Computed properties of Mg2Be4SeS5 (P1)

This crystal was built from MgBe2Se3 (Cc) by replacing 83.3% of the Se by S in an ordered pattern.

Our DFT code relaxed the cell in r2SCAN, with our DFT code's soft PAW datasets, plane waves to 500 eV, Gaussian smearing of 0.02 eV. That geometry also served for the hybrid HSE06 (VASP). A copy was also relaxed with PBEsol (our DFT code).

Computing times, on virtual CPUs of a shared AMD EPYC server
Method | k-points | One run
r2SCAN (our DFT code) | 5×5×4 | 1.9 min on 1 CPU
PBEsol (our DFT code) | 5×5×4 | 64 s on 1 CPU
HSE06 (VASP) | 3×3×2 | not given
One run is the wall time to compute the 12-atom cell from scratch, at fixed geometry with those k-points, plus any analysis of its bands, orbitals and charges, which differs between methods.

The formation energy's elemental references include the S8 molecule.

Band gap (eV): r2SCAN gives 3.43, HSE06 gives 3.93, PBEsol gives 2.76
Formation energy (eV/atom): r2SCAN gives −1.280, PBEsol gives −1.117
Volume per atom (Å³): r2SCAN gives 17.37, PBEsol gives 17.09
Mean static permittivity: r2SCAN gives 7.4, PBEsol gives 7.8
Bulk modulus (GPa): PBEsol gives 78

In r2SCAN the gap is indirect; the valence edge is mainly S p and Se p; the conduction edge is mainly Be p and Mg p.

At 0 K, r2SCAN finds no imaginary vibration at the zone centre. Its r2SCAN energy of mixing from MgBe2Se3 and MgBe2S3 in the Cc structure is +4 meV/atom.

The crystal is triclinic (P1). Its primitive cell in POSCAR format:
Mg2Be4SeS5
1.0
3.1431 -5.5483 -0.0034
3.1559 5.5556 0.0015
-1.9723 0.0003 5.9609
Be Mg S Se
4 2 5 1
Direct
0.5898 0.4226 0.0056
0.4154 0.5953 0.49
0.2543 0.7403 0.9935
0.7476 0.2495 0.4891
0.9141 0.0887 0.998
0.0714 0.8951 0.4943
0.958 0.7535 0.0936
0.7518 0.9566 0.595
0.1285 0.5895 0.6279
0.5937 0.1289 0.1278
0.3271 0.4913 0.1313
0.4828 0.3232 0.629